Relaxed structures: Y2ScInN4

A uniaxial stress strained Y2ScInN4 along [001]. Positive strain is tensile. Indices refer to the conventional cell of the ordered crystal (Pmm2). The atoms and the rest of the lattice relaxed, so that the only stress is the imposed one.

Y2ScInN4 (Pmm2), relaxed in revTPSS (VASP):
{"group": "Pmm2", "cell": {"a": 3.363, "b": 4.795, "c": 6.657}, "sites": [["In", "1a", 0, 0, 0.4974], ["N", "1b", 0, 0.5, 0.0117], ["N", "1b", 0, 0.5, 0.4856], ["N", "1c", 0.5, 0, 0.254], ["N", "1c", 0.5, 0, 0.7521], ["Sc", "1d", 0.5, 0.5, 0.2507], ["Y", "1a", 0, 0, 0.0077], ["Y", "1d", 0.5, 0.5, 0.7407]]}

Y2ScInN4 (Pmm2), -1.2% uniaxial strain along [001], relaxed in r2SCAN (VASP):
{"group": "Pmm2", "cell": {"a": 3.362, "b": 4.814, "c": 6.574}, "sites": [["In", "1a", 0, 0, 0.4974], ["N", "1b", 0, 0.5, 0.0114], ["N", "1b", 0, 0.5, 0.4855], ["N", "1c", 0.5, 0, 0.2553], ["N", "1c", 0.5, 0, 0.7499], ["Sc", "1d", 0.5, 0.5, 0.2515], ["Y", "1a", 0, 0, 0.0076], ["Y", "1d", 0.5, 0.5, 0.7415]]}

Y2ScInN4 (Pmm2), -1.2% uniaxial strain along [001], relaxed in PBEsol (Quantum ESPRESSO):
{"group": "Pmm2", "cell": {"a": 3.341, "b": 4.778, "c": 6.519}, "sites": [["In", "1a", 0, 0, 0.4975], ["N", "1b", 0, 0.5, 0.0125], ["N", "1b", 0, 0.5, 0.4853], ["N", "1c", 0.5, 0, 0.2548], ["N", "1c", 0.5, 0, 0.7515], ["Sc", "1d", 0.5, 0.5, 0.2502], ["Y", "1a", 0, 0, 0.0077], ["Y", "1d", 0.5, 0.5, 0.7405]]}

Y2ScInN4 (Pmm2), -2.4% uniaxial strain along [001], relaxed in r2SCAN (VASP):
{"group": "Pmm2", "cell": {"a": 3.368, "b": 4.83, "c": 6.494}, "sites": [["In", "1a", 0, 0, 0.4979], ["N", "1b", 0, 0.5, 0.0109], ["N", "1b", 0, 0.5, 0.4854], ["N", "1c", 0.5, 0, 0.2555], ["N", "1c", 0.5, 0, 0.7497], ["Sc", "1d", 0.5, 0.5, 0.2513], ["Y", "1a", 0, 0, 0.0074], ["Y", "1d", 0.5, 0.5, 0.7418]]}

Y2ScInN4 (Pmm2), -2.4% uniaxial strain along [001], relaxed in PBEsol (Quantum ESPRESSO):
{"group": "Pmm2", "cell": {"a": 3.348, "b": 4.795, "c": 6.44}, "sites": [["In", "1a", 0, 0, 0.4981], ["N", "1b", 0, 0.5, 0.012], ["N", "1b", 0, 0.5, 0.485], ["N", "1c", 0.5, 0, 0.2551], ["N", "1c", 0.5, 0, 0.7513], ["Sc", "1d", 0.5, 0.5, 0.25], ["Y", "1a", 0, 0, 0.0076], ["Y", "1d", 0.5, 0.5, 0.7409]]}

Y2ScInN4 (Pmm2), -3.6% uniaxial strain along [001], relaxed in r2SCAN (VASP):
{"group": "Pmm2", "cell": {"a": 3.376, "b": 4.846, "c": 6.414}, "sites": [["In", "1a", 0, 0, 0.4984], ["N", "1b", 0, 0.5, 0.0106], ["N", "1b", 0, 0.5, 0.4853], ["N", "1c", 0.5, 0, 0.2557], ["N", "1c", 0.5, 0, 0.7497], ["Sc", "1d", 0.5, 0.5, 0.251], ["Y", "1a", 0, 0, 0.0072], ["Y", "1d", 0.5, 0.5, 0.7421]]}

Y2ScInN4 (Pmm2), -3.6% uniaxial strain along [001], relaxed in PBEsol (Quantum ESPRESSO):
{"group": "Pmm2", "cell": {"a": 3.357, "b": 4.809, "c": 6.36}, "sites": [["In", "1a", 0, 0, 0.4986], ["N", "1b", 0, 0.5, 0.0116], ["N", "1b", 0, 0.5, 0.4849], ["N", "1c", 0.5, 0, 0.2553], ["N", "1c", 0.5, 0, 0.7512], ["Sc", "1d", 0.5, 0.5, 0.2498], ["Y", "1a", 0, 0, 0.0074], ["Y", "1d", 0.5, 0.5, 0.7411]]}

Y2ScInN4 (Pmm2), -3.6% uniaxial strain along [001], relaxed in revTPSS (VASP):
{"group": "Pmm2", "cell": {"a": 3.388, "b": 4.838, "c": 6.417}, "sites": [["In", "1a", 0, 0, 0.499], ["N", "1b", 0, 0.5, 0.0103], ["N", "1b", 0, 0.5, 0.4851], ["N", "1c", 0.5, 0, 0.2548], ["N", "1c", 0.5, 0, 0.7518], ["Sc", "1d", 0.5, 0.5, 0.2501], ["Y", "1a", 0, 0, 0.0073], ["Y", "1d", 0.5, 0.5, 0.7416]]}

Y2ScInN4 (Pmm2), -3.6% uniaxial strain along [001], other dimensions held, relaxed in r2SCAN (VASP):
{"group": "Pmm2", "cell": {"a": 3.357, "b": 4.796, "c": 6.414}, "sites": [["In", "1a", 0, 0, 0.4982], ["N", "1b", 0, 0.5, 0.0108], ["N", "1b", 0, 0.5, 0.4851], ["N", "1c", 0.5, 0, 0.2558], ["N", "1c", 0.5, 0, 0.7497], ["Sc", "1d", 0.5, 0.5, 0.2511], ["Y", "1a", 0, 0, 0.0073], ["Y", "1d", 0.5, 0.5, 0.7419]]}

Y2ScInN4 (Pmm2), -3.6% uniaxial strain along [001], other dimensions held, relaxed in PBEsol (Quantum ESPRESSO):
{"group": "Pmm2", "cell": {"a": 3.334, "b": 4.762, "c": 6.36}, "sites": [["In", "1a", 0, 0, 0.4985], ["N", "1b", 0, 0.5, 0.0119], ["N", "1b", 0, 0.5, 0.4848], ["N", "1c", 0.5, 0, 0.2554], ["N", "1c", 0.5, 0, 0.7513], ["Sc", "1d", 0.5, 0.5, 0.2498], ["Y", "1a", 0, 0, 0.0075], ["Y", "1d", 0.5, 0.5, 0.7409]]}
